Triclinic C8H5AtO4 from first principles

This crystal was derived from C8H5IO4 (P-1) by replacing I by At. The last HSE06+D3 run on this cell left a force of 0.09 eV/Å, so it isn't at rest in the electronic state that this run found.

VASP relaxed the cell in HSE06+D3, with PBE PAW potentials (H, C, O, At), a 520 eV cutoff, Gaussian smearing of 0.02 eV, 25% exact exchange screened at 0.2 1/Å, and energies, forces and stresses corrected to twice the k-points along each axis by r2SCAN's change. A copy was also relaxed with the machine-learned potential PET-MAD-S 1.6+D3(BJ).

Computing times, on virtual CPUs of a shared AMD EPYC server
Method | k-points | One run
HSE06+D3 (VASP) | 3×2×1 | not given
r2SCAN+D3(BJ) (our DFT code) | 5×3×2 | 82 s on 2 CPUs
r2SCAN+rVV10 (our DFT code) | 5×3×2 | 43 s on 4 CPUs
TASK (VASP) | 5×3×2 | not given
DD-PBE0 (VASP) | 3×2×1 | not given
PET-MAD-S 1.6+D3(BJ) | n/a | under 1 s on 1 CPU
One run is the wall time to compute the 36-atom cell from scratch, at fixed geometry with those k-points, plus any analysis of its bands, orbitals and charges, which differs between methods. One run of DD-PBE0 (VASP) leaves out the run for its permittivity. Semilocal runs correct the energies, forces and stresses of HSE06+D3 (VASP) for a coarse k-mesh, and a single run's time leaves them out.

Spin-orbit coupling splits the 6p bands of At by 2 eV or more, so the gaps, masses and densities of states of a method without it are rough. HSE06+D3 (VASP): In tests on layered crystals, this functional mostly had a layer's own lattice within 1%, but put the layers 2 to 3% too far apart. The HSE06+D3 k-mesh is coarse, which can put its gap about 0.1 eV off.

Triclinic, P-1 (No. 2), with a = 4.548 Å, b = 7.784 Å, c = 12.995 Å, α = 99.9°, β = 95.8°, γ = 104.6°
H 2i (0.183, 0.514, 0.4454), 2i (0.414, 0.739, 0.3416), 2i (0.639, 0.641, 0.1857), 2i (0.029, 0.033, 0.8112), 2i (0.095, 0.877, 0.4783)
C 2i (0.413, 0.236, 0.2590), 2i (0.285, 0.293, 0.3482), 2i (0.284, 0.473, 0.3770), 2i (0.414, 0.598, 0.3192), 2i (0.541, 0.543, 0.2312), 2i (0.538, 0.363, 0.2005), 2i (0.414, 0.042, 0.2232), 2i (0.159, 0.163, 0.4138)
O 2i (0.153, 0.923, 0.1781), 2i (0.349, 0.004, 0.7713), 2i (0.018, 0.784, 0.5219), 2i (0.222, 0.017, 0.4084)
At 2i (0.708, 0.287, 0.0527)

Band gap (eV): HSE06+D3 gives 3.28
Volume per atom (Å³): HSE06+D3 gives 12.04, PET-MAD-S 1.6+D3(BJ) gives 11.61
Bulk modulus (GPa): PET-MAD-S 1.6+D3(BJ) gives 13

In HSE06+D3 the gap is nearly direct. rVV10 in our DFT code disagrees on the band gap, giving 1.93 eV. The hybrid DD-PBE0 in the program VASP disagrees on the band gap, giving 4.57 eV.

At 0 K, PET-MAD-S 1.6+D3(BJ) finds no imaginary vibration in a supercell of 72 atoms.